Crystal record: TaNb3N4 (C2)

TaNb3N4 was built from TaNb3P4 (C2; itself made from NbP by substitution) by replacing P by N.

How was it computed?
We optimised the atoms and lattice with plane-wave PBEsol in Quantum ESPRESSO, keeping the symmetry. We then ran the hybrid HSE06 (VASP) on the result. For comparison we relaxed it with the machine-learned potential MACE-MPA-0.

Computing times, on virtual CPUs of a shared server
Method | k-points | One run
PBEsol (Quantum ESPRESSO) | 6×6×6 | 2.2 min on 8 CPUs
HSE06 (VASP) | 4×4×3 | not given
MACE-MPA-0 | n/a | under 1 s on 1 CPU
One run is the wall time to compute the 8-atom cell from scratch, at fixed geometry with those k-points, plus any analysis of its bands, orbitals and charges, which differs between methods.

The HSE06 k-mesh misses a band edge, which was reached by a step of 0.38 eV along the PBEsol bands.

Where are the atoms?
data_TaNb3N4
_symmetry_space_group_name_H-M 'C2'
_symmetry_Int_Tables_number 5
_cell_length_a 4.082
_cell_length_b 10.232
_cell_length_c 4.082
_cell_angle_alpha 90
_cell_angle_beta 90.03
_cell_angle_gamma 90
loop_
_atom_site_label
_atom_site_fract_x
_atom_site_fract_y
_atom_site_fract_z
N1 0 0.081 0
N2 0.2486 0.3333 0.2485
N3 0 0.5812 0.5
Nb1 0.2492 0.7506 0.2503
Nb2 0 0.9999 0.5
Ta1 0 0.5005 0

Ta has 6 N at 2.20 to 2.23 Å; Nb has 6 N at 2.20 to 2.26 Å.

What is known of its stability?
At 0 K, MACE-MPA-0 finds no imaginary vibration in a supercell of 64 atoms.

What does the calculation predict?
Property | PBEsol | HSE06 | MACE-MPA-0
Band gap (eV) | 0.37 | 0.92 | n/a
Formation energy (eV/atom) | −1.347 | n/a | −0.989
Volume per atom (Å³) | 10.66 | n/a | 10.97
Bulk modulus (GPa) | n/a | n/a | 352

In PBEsol the gap is indirect; the valence edge is mainly Nb d and N p; the conduction edge is mainly Nb d and Ta d.